Relaxed structures: Sc4GeCBi

In Sc4GeCBi, one Bi atom in 4 was replaced by Cd, Sb or Au. All runs used one cell of 28 atoms, in which the atoms and the lattice relaxed.

Sc4GeCBi (P21/m), relaxed in r2SCAN:
{"group": "P2_1/m", "cell": {"a": 6.249, "b": 6.263, "c": 7.94, "beta": 113.14}, "sites": [["Bi", "2e", 0.3987, 0.75, 0.7976], ["C", "2e", 0.246, 0.25, 0.4919], ["Ge", "2e", 0.112, 0.75, 0.224], ["Sc", "2c", 0, 0, 0.5], ["Sc", "2d", 0.5, 0, 0.5], ["Sc", "2e", 0.0881, 0.25, 0.1756], ["Sc", "2e", 0.3995, 0.25, 0.8006]]}

Sc4GeCBi (P21/m), relaxed in PBEsol:
{"group": "P2_1/m", "cell": {"a": 6.191, "b": 6.205, "c": 7.868, "beta": 113.12}, "sites": [["Bi", "2e", 0.3984, 0.75, 0.7974], ["C", "2e", 0.2455, 0.25, 0.4909], ["Ge", "2e", 0.1125, 0.75, 0.2247], ["Sc", "2c", 0, 0, 0.5], ["Sc", "2d", 0.5, 0, 0.5], ["Sc", "2e", 0.088, 0.25, 0.1752], ["Sc", "2e", 0.3996, 0.25, 0.8008]]}

Sc4GeCBi (P21/m), relaxed in HSE06:
{"group": "P2_1/m", "cell": {"a": 6.241, "b": 6.255, "c": 7.922, "beta": 113.16}, "sites": [["Bi", "2e", 0.3989, 0.75, 0.7982], ["C", "2e", 0.2461, 0.25, 0.4922], ["Ge", "2e", 0.1118, 0.75, 0.2235], ["Sc", "2c", 0, 0, 0.5], ["Sc", "2d", 0.5, 0, 0.5], ["Sc", "2e", 0.0883, 0.25, 0.176], ["Sc", "2e", 0.3994, 0.25, 0.8005]]}

Cd substituting for Bi in Sc4GeCBi (P21/m), 1 in 4, relaxed in r2SCAN:
28
Lattice="3.1194 -7.2975 0 6.2373 -0.0006 6.2456 -6.2373 0.0006 6.2456" pbc="T T T"
Ge 3.119 -5.656 1.569
C 0 -3.591 1.562
Sc 0 -1.274 1.568
Sc 1.562 -3.663 3.124
Sc 4.696 -3.647 3.149
Sc 3.216 -6.028 4.684
Bi 0.007 -5.829 4.684
Cd 6.232 -5.729 4.684
C 3.115 -3.65 4.684
Ge -0.01 -1.66 4.684
Sc -3.099 -1.456 4.684
Sc 3.097 -1.337 4.684
Sc -1.56 -3.685 6.249
Sc 1.562 -3.663 6.245
Sc 7.777 -3.668 6.223
Sc 4.696 -3.647 6.219
Sc 6.236 -5.867 7.71
Ge 3.119 -5.656 7.8
C 0 -3.591 7.807
Bi -3.118 -1.501 7.803
Bi 3.119 -1.502 7.811
Sc 0 -1.274 7.801
Sc -0.001 -5.866 7.904
Sc 1.54 -3.667 9.391
Sc 4.677 -3.685 9.365
Sc 3.022 -6.045 10.93
C 3.123 -3.701 10.93
Ge 0.017 -1.628 10.93

Cd substituting for Bi in Sc4GeCBi (P21/m), 1 in 4, relaxed in PBEsol:
28
Lattice="3.0915 -7.2296 0 6.1799 -0.0013 6.1895 -6.1799 0.0013 6.1895" pbc="T T T"
C 0 -3.555 1.546
Sc 0.001 -1.254 1.549
Ge 3.091 -5.599 1.555
Sc 1.547 -3.622 3.096
Sc 4.65 -3.615 3.115
Sc 3.162 -5.968 4.642
Bi 0.007 -5.772 4.642
Cd 6.175 -5.672 4.642
C 3.089 -3.629 4.642
Ge -0.01 -1.651 4.642
Sc -3.08 -1.441 4.642
Sc 3.077 -1.327 4.642
Sc -1.545 -3.642 6.192
Sc 1.547 -3.622 6.188
Sc 4.65 -3.615 6.169
Sc 7.71 -3.638 6.173
Sc 6.178 -5.811 7.668
Ge 3.091 -5.599 7.729
C 0 -3.555 7.738
Bi -3.089 -1.491 7.734
Bi 3.091 -1.492 7.74
Sc 0.001 -1.254 7.735
Sc -0.002 -5.81 7.806
Sc 1.53 -3.636 9.301
Sc 4.635 -3.644 9.282
Sc 3.02 -5.987 10.832
C 3.092 -3.685 10.832
Ge 0.019 -1.629 10.832

Cd substituting for Bi in Sc4GeCBi (P21/m), 1 in 4, relaxed in HSE06:
28
Lattice="3.1174 -7.2911 0 6.2328 -0.0008 6.2399 -6.2328 0.0008 6.2399" pbc="T T T"
Ge 3.116 -5.652 1.569
C 0 -3.587 1.562
Sc 0.001 -1.281 1.571
Sc 1.561 -3.661 3.121
Sc 4.693 -3.641 3.147
Sc 3.222 -6.02 4.68
Bi 0.008 -5.83 4.68
Cd 6.226 -5.723 4.68
C 3.111 -3.637 4.68
Ge -0.013 -1.656 4.68
Sc -3.092 -1.461 4.68
Sc 3.089 -1.34 4.68
Sc -1.559 -3.685 6.243
Sc 1.561 -3.661 6.239
Sc 7.771 -3.664 6.216
Sc 4.693 -3.641 6.213
Sc 6.232 -5.86 7.693
Ge 3.116 -5.652 7.791
C 0 -3.587 7.798
Bi -3.115 -1.498 7.792
Bi 3.118 -1.499 7.808
Sc 0.001 -1.281 7.788
Sc -0.001 -5.859 7.907
Sc 1.538 -3.663 9.384
Sc 4.674 -3.686 9.357
Sc 3.011 -6.039 10.92
C 3.123 -3.695 10.92
Ge 0.022 -1.617 10.92

Sb substituting for Bi in Sc4GeCBi (P21/m), 1 in 4, relaxed in r2SCAN:
28
Lattice="3.122 -7.2851 0 6.2395 -0.0019 6.2527 -6.2395 0.0019 6.2527" pbc="T T T"
Ge 3.122 -5.656 1.565
C 0.001 -3.584 1.562
Sc 0.003 -1.279 1.565
Sc 1.561 -3.647 3.128
Sc 4.687 -3.644 3.136
Sc 3.155 -6.006 4.69
Bi 0.003 -5.816 4.69
Sb 6.239 -5.773 4.69
C 3.121 -3.689 4.69
Ge 0.001 -1.631 4.69
Sc -3.11 -1.452 4.69
Sc 3.119 -1.414 4.69
Sc 7.793 -3.653 6.245
Sc 4.687 -3.644 6.243
Sc -1.557 -3.652 6.253
Sc 1.561 -3.647 6.251
Sc 6.235 -5.841 7.779
Ge 3.122 -5.656 7.814
C 0.001 -3.584 7.817
Bi -3.118 -1.478 7.814
Bi 3.122 -1.48 7.818
Sc 0.003 -1.279 7.814
Sc -0.005 -5.839 7.853
Sc 1.554 -3.651 9.387
Sc 4.682 -3.654 9.379
Sc 3.086 -6.014 10.942
C 3.121 -3.702 10.942
Ge 0 -1.626 10.942

Sb substituting for Bi in Sc4GeCBi (P21/m), 1 in 4, relaxed in PBEsol:
28
Lattice="3.0935 -7.2203 0 6.1806 -0.0027 6.1941 -6.1806 0.0027 6.1941" pbc="T T T"
C 0.002 -3.545 1.548
Ge 3.092 -5.6 1.551
Sc 0.003 -1.265 1.551
Sc 1.547 -3.615 3.098
Sc 4.643 -3.613 3.107
Sc 3.126 -5.954 4.646
Bi 0.003 -5.764 4.646
Sb 6.18 -5.718 4.646
C 3.092 -3.661 4.646
Ge 0.002 -1.622 4.646
Sc -3.08 -1.439 4.646
Sc 3.09 -1.399 4.646
Sc -1.543 -3.62 6.195
Sc 1.547 -3.615 6.193
Sc 4.643 -3.613 6.184
Sc 7.72 -3.622 6.186
Sc 6.177 -5.791 7.706
Ge 3.092 -5.6 7.74
C 0.002 -3.545 7.744
Bi -3.088 -1.467 7.74
Bi 3.093 -1.47 7.745
Sc 0.003 -1.265 7.74
Sc -0.003 -5.789 7.779
Sc 1.539 -3.619 9.299
Sc 4.638 -3.623 9.29
Sc 3.056 -5.963 10.84
C 3.092 -3.678 10.84
Ge 0.002 -1.617 10.84

Sb substituting for Bi in Sc4GeCBi (P21/m), 1 in 4, relaxed in HSE06:
28
Lattice="3.1182 -7.268 0 6.2313 -0.0022 6.2441 -6.2313 0.0022 6.2441" pbc="T T T"
Ge 3.118 -5.646 1.563
C 0.001 -3.575 1.561
Sc 0.003 -1.28 1.565
Sc -1.553 -3.643 3.124
Sc 1.558 -3.638 3.126
Sc 4.682 -3.636 3.134
Sc 3.151 -5.99 4.683
Bi 0.003 -5.807 4.683
Sb 6.231 -5.764 4.683
C 3.117 -3.678 4.683
Ge 0.001 -1.624 4.683
Sc -3.103 -1.45 4.683
Sc 3.114 -1.411 4.683
Sc -1.553 -3.643 6.242
Sc 1.558 -3.638 6.241
Sc 4.682 -3.636 6.232
Sc 7.781 -3.645 6.234
Sc -0.005 -5.824 7.844
Sc 6.226 -5.827 7.766
Ge 3.118 -5.646 7.803
C 0.001 -3.575 7.806
Bi -3.114 -1.471 7.803
Bi 3.118 -1.473 7.807
Sc 0.003 -1.28 7.801
Sc 1.55 -3.643 9.376
Sc 3.08 -5.998 10.927
C 3.117 -3.691 10.927
Ge 0.001 -1.62 10.927

Au substituting for Bi in Sc4GeCBi (P21/m), 1 in 4, relaxed in r2SCAN:
28
Lattice="3.1149 -7.2696 0 6.2215 -0.0035 6.2289 -6.2215 0.0035 6.2289" pbc="T T T"
Ge 3.113 -5.64 1.569
C 0.001 -3.572 1.554
Sc 0.004 -1.273 1.574
Sc 1.566 -3.668 3.117
Sc 4.696 -3.624 3.164
Sc 3.309 -6.016 4.672
Bi 0.018 -5.816 4.672
Au 6.212 -5.644 4.672
C 3.106 -3.603 4.672
Ge -0.014 -1.661 4.672
Sc -3.073 -1.451 4.672
Sc 3.08 -1.196 4.672
Sc -1.555 -3.71 6.237
Sc 1.566 -3.668 6.227
Sc 7.742 -3.668 6.188
Sc 4.696 -3.624 6.18
Sc 6.214 -5.866 7.584
Ge 3.113 -5.64 7.775
C 0.001 -3.572 7.789
Bi -3.107 -1.511 7.77
Bi 3.115 -1.515 7.802
Sc 0.004 -1.273 7.769
Sc -0.007 -5.863 7.988
Sc 4.666 -3.713 9.336
Sc 1.521 -3.664 9.385
Sc 2.908 -6.046 10.901
C 3.12 -3.683 10.901
Ge 0.036 -1.602 10.901

Au substituting for Bi in Sc4GeCBi (P21/m), 1 in 4, relaxed in PBEsol:
28
Lattice="3.0887 -7.198 0 6.1668 -0.0046 6.1749 -6.1668 0.0046 6.1749" pbc="T T T"
C 0.002 -3.538 1.54
Ge 3.086 -5.582 1.557
Sc 0.006 -1.248 1.554
Sc 1.55 -3.618 3.09
Sc 4.652 -3.592 3.128
Sc 3.246 -5.949 4.631
Bi 0.018 -5.758 4.631
Au 6.158 -5.587 4.631
C 3.081 -3.58 4.631
Ge -0.017 -1.65 4.631
Sc -3.061 -1.437 4.631
Sc 3.062 -1.186 4.631
Sc 4.652 -3.592 6.134
Sc 7.681 -3.642 6.142
Sc -1.54 -3.659 6.181
Sc 1.55 -3.618 6.173
Sc 6.159 -5.807 7.563
Ge 3.086 -5.582 7.705
C 0.002 -3.538 7.723
Bi -3.079 -1.5 7.703
Bi 3.088 -1.505 7.734
Sc 0.006 -1.248 7.709
Sc -0.008 -5.802 7.875
Sc 4.626 -3.664 9.256
Sc 1.514 -3.637 9.296
Sc 2.923 -5.985 10.806
C 3.091 -3.668 10.806
Ge 0.042 -1.607 10.806

Au substituting for Bi in Sc4GeCBi (P21/m), 1 in 4, relaxed in HSE06:
28
Lattice="3.1106 -7.2655 0 6.2165 -0.0021 6.223 -6.2165 0.0021 6.223" pbc="T T T"
Ge 3.109 -5.637 1.569
C 0.001 -3.567 1.555
Sc 0.003 -1.283 1.573
Sc 1.564 -3.668 3.115
Sc 4.692 -3.62 3.163
Sc 3.32 -6.01 4.667
Bi 0.019 -5.821 4.667
Au 6.204 -5.635 4.667
C 3.101 -3.585 4.667
Ge -0.021 -1.661 4.667
Sc -3.07 -1.459 4.667
Sc 3.075 -1.197 4.667
Sc -1.554 -3.714 6.23
Sc 1.564 -3.668 6.22
Sc 7.734 -3.664 6.179
Sc 4.692 -3.62 6.171
Sc 6.208 -5.861 7.561
Ge 3.109 -5.637 7.766
C 0.001 -3.567 7.78
Bi -3.105 -1.51 7.758
Bi 3.112 -1.512 7.8
Sc 0.003 -1.283 7.761
Sc -0.008 -5.859 7.996
Sc 4.662 -3.716 9.328
Sc 1.517 -3.662 9.378
Sc 2.891 -6.038 10.89
C 3.12 -3.677 10.89
Ge 0.041 -1.59 10.89
